Trigonal LaIn3B4O12 from first principles

This crystal was modelled from LaSc3B4O12 (R32) by replacing Sc by In.

Structure relaxed by PBE in the program Quantum ESPRESSO. Also run on that structure: the hybrid HSE06 (VASP) and r2SCAN (VASP). Relaxed separately: the machine-learned potential SevenNet-l3i5.

Computing times, on virtual CPUs of a shared server
Method | k-points | One run
PBE (Quantum ESPRESSO) | 4×4×4 | 2.8 min on 6 CPUs
r2SCAN (VASP) | 4×4×4 | not given
HSE06 (VASP) | 2×2×2 | not given
SevenNet-l3i5 | n/a | 1.9 s on 1 CPU
One run is the wall time to compute the 20-atom cell from scratch, at fixed geometry with those k-points, plus any analysis of its bands, orbitals and charges, which differs between methods.

The crystal is trigonal, R32 (No. 155, hexagonal axes), with a = 10.009 Å, c = 8.221 Å. Its sites are B 3a (0, 0, 0), 9d (0, 0.5458, 0); O 9d (0, 0.1384, 0), 9d (0, 0.4071, 0), 18f (0.2060, 0.1926, 0.321); In 9e (0, 0.4576, 1/2); La 3b (0, 0, 1/2). La has 6 O at 2.48 Å; In has 6 O at 2.14 to 2.21 Å; B has 3 O at 1.38 to 1.39 Å.

Property | Method and value
Band gap (eV) | PBE gives 3.24, HSE06 gives 5.02, r2SCAN gives 3.85
Formation energy (eV/atom) | PBE gives −2.297, SevenNet-l3i5 gives −2.300
Volume per atom (Å³) | PBE gives 11.89, SevenNet-l3i5 gives 11.94
Bulk modulus (GPa) | SevenNet-l3i5 gives 140

In PBE the gap is indirect; the valence edge is mainly O p; the conduction edge is mainly In s and O s.

At 0 K, SevenNet-l3i5 finds it unstable, with imaginary vibration at the zone centre (down to 32i cm⁻¹).